Y2O2ClBr (P4mm)

This crystal was built from La2O2ClBr (P4mm) by replacing La by Y.

How was it computed?
We optimised the atoms and lattice with plane-wave PBEsol in VASP, keeping the symmetry. For comparison we relaxed it with the hybrid HSE06 (VASP), the machine-learned potential MACE-MPA-0 and r2SCAN (GPAW).

Computing times, on virtual CPUs of a shared Intel Xeon server
Method | k-points | One run
PBEsol (VASP) | 6×6×3 | not given
r2SCAN (GPAW) | 6×6×3 | 3 min on 2 CPUs
HSE06 (VASP) | 4×4×2 | not given
MACE-MPA-0 | n/a | under 1 s on 1 CPU
One run is the wall time to compute the 6-atom cell from scratch, at fixed geometry with those k-points, plus any analysis of its bands, orbitals and charges, which differs between methods. Semilocal runs correct the energies, forces and stresses of HSE06 (VASP) for a coarse k-mesh, and a single run's time leaves them out.

The formation energy's elemental references include the Br2 molecule. The HSE06 k-mesh is coarse, which can put its gap about 0.05 eV off.

Where are the atoms?
data_Y2O2ClBr
_symmetry_space_group_name_H-M 'P4mm'
_symmetry_Int_Tables_number 99
_cell_length_a 3.807
_cell_length_b 3.807
_cell_length_c 7.553
_cell_angle_alpha 90
_cell_angle_beta 90
_cell_angle_gamma 90
loop_
_atom_site_label
_atom_site_fract_x
_atom_site_fract_y
_atom_site_fract_z
O1 0 0.5 0.1654
Cl1 0.5 0.5 0.8318
Br1 0 0 0.5273
Y1 0 0 0.0143
Y2 0.5 0.5 0.3129

What is known of its stability?
At 0 K, PBEsol finds no imaginary vibration at the zone centre.

What does the calculation predict?
Property | PBEsol | HSE06 | MACE-MPA-0 | r2SCAN
Band gap (eV) | 4.54 | 6.15 | n/a | 5.30
Formation energy (eV/atom) | −3.137 | −3.234 | −3.128 | n/a
Volume per atom (Å³) | 18.24 | 20.53 | 20.84 | 19.42
Mean static permittivity | 15.0 | n/a | n/a | n/a
Bulk modulus (GPa) | 36 | n/a | 33 | n/a
Harmonic-mean electron mass (m_e) | 0.765 | n/a | n/a | 0.725
Harmonic-mean hole mass (m_e) | 0.91 | 0.96 | n/a | 0.95
Long-wavelength refractive index | 2.09 | n/a | n/a | n/a
Shear modulus (GPa) | 25 | n/a | 22 | n/a

In PBEsol the gap is direct; the valence edge is mainly O p and Br p.